Relaxed structures: ScN

In ScN, one Sc atom in 16 was replaced by V, Sb or Ta. All runs used one cell of 32 atoms, in which the atoms and the lattice relaxed.

V substituting for Sc in ScN (Fm-3m), 1 in 16, spin-polarized, relaxed in r2SCAN (VASP):
{"group": "Im-3m", "cell": {"a": 8.97}, "sites": [["N", "8c", 0.25, 0.25, 0.25], ["N", "12d", 0, 0.25, 0.5], ["N", "12e", 0, 0, 0.2436], ["Sc", "6b", 0, 0, 0.5], ["Sc", "24h", 0, 0.2489, 0.2489], ["V", "2a", 0, 0, 0]]}

Sb substituting for Sc in ScN (Fm-3m), 1 in 16, relaxed in r2SCAN (VASP):
{"group": "Im-3m", "cell": {"a": 9.019}, "sites": [["N", "8c", 0.25, 0.25, 0.25], ["N", "12d", 0, 0.25, 0.5], ["N", "12e", 0, 0, 0.2438], ["Sb", "2a", 0, 0, 0], ["Sc", "6b", 0, 0, 0.5], ["Sc", "24h", 0, 0.2521, 0.2521]]}

Sb substituting for Sc in ScN (Fm-3m), 1 in 16, relaxed in PBEsol (VASP):
{"group": "Im-3m", "cell": {"a": 8.95}, "sites": [["N", "8c", 0.25, 0.25, 0.25], ["N", "12d", 0, 0.25, 0.5], ["N", "12e", 0, 0, 0.2453], ["Sb", "2a", 0, 0, 0], ["Sc", "6b", 0, 0, 0.5], ["Sc", "24h", 0, 0.2522, 0.2522]]}

Ta substituting for Sc in ScN (Fm-3m), 1 in 16, relaxed in r2SCAN (VASP):
{"group": "Im-3m", "cell": {"a": 8.989}, "sites": [["N", "8c", 0.25, 0.25, 0.25], ["N", "12d", 0, 0.25, 0.5], ["N", "12e", 0, 0, 0.2405], ["Sc", "6b", 0, 0, 0.5], ["Sc", "24h", 0, 0.251, 0.251], ["Ta", "2a", 0, 0, 0]]}

Ta substituting for Sc in ScN (Fm-3m), 1 in 16, relaxed in PBEsol (VASP):
{"group": "Im-3m", "cell": {"a": 8.916}, "sites": [["N", "8c", 0.25, 0.25, 0.25], ["N", "12d", 0, 0.25, 0.5], ["N", "12e", 0, 0, 0.2413], ["Sc", "6b", 0, 0, 0.5], ["Sc", "24h", 0, 0.251, 0.251], ["Ta", "2a", 0, 0, 0]]}
